Computed properties of Sc6GaN7 (C2/m)

Sc6GaN7 was built from Sc6AlN7 (C2/m; itself made from ScN by substitution) by replacing Al by Ga.

PBEsol: plane-wave DFT, gave the structure
HSE06: hybrid DFT, at the PBEsol geometry
SevenNet-0: machine-learned potential, relaxed for itself
r2SCAN+rVV10: meta-GGA DFT, relaxed for itself

Computing times, on virtual CPUs of a shared Intel Xeon (Granite Rapids) server
Method | k-points | One run
PBEsol | 8×8×4 | 2.2 min on 1 CPU
r2SCAN+rVV10 | 8×8×4 | 95 s on 1 CPU
HSE06 | 5×5×2 | 4.6 min on 2 CPUs
SevenNet-0 | n/a | under 1 s on 1 CPU
One run is the wall time to compute the 14-atom cell from scratch, at fixed geometry with those k-points, plus any analysis of its bands, orbitals and charges, which differs between methods.

The HSE06 k-mesh misses a band edge, which was reached by a step of 0.08 eV along the PBEsol bands.

Monoclinic, C2/m (No. 12), with a = 13.732 Å, b = 3.139 Å, c = 7.673 Å, β = 112.4°
N 4i (0.8565, 0, 0.072), 4i (0.5690, 0, 0.207), 4i (0.2855, 0, 0.358), 2c (0, 0, 1/2)
Ga 2a (0, 0, 0)
Sc 4i (0.7129, 0, 0.141), 4i (0.4284, 0, 0.283), 4i (0.1419, 0, 0.426)

Sc has 6 N at 2.20 to 2.25 Å; Ga has 6 N at 2.18 to 2.24 Å.

Property | Method and value
Band gap (eV) | PBEsol gives 0.19, HSE06 gives 1.27, r2SCAN+rVV10 gives 0.64
Formation energy (eV/atom) | PBEsol gives −1.771, SevenNet-0 gives −1.692, r2SCAN+rVV10 gives −1.959
Volume per atom (Å³) | PBEsol gives 10.92, SevenNet-0 gives 11.21, r2SCAN+rVV10 gives 11.05
Bulk modulus (GPa) | PBEsol gives 213, SevenNet-0 gives 200
Harmonic-mean electron mass (m_e) | r2SCAN+rVV10 gives 0.294
Harmonic-mean hole mass (m_e) | r2SCAN+rVV10 gives 0.42
Shear modulus (GPa) | PBEsol gives 148, SevenNet-0 gives 108

At 0 K, PBEsol finds no imaginary vibration at the zone centre.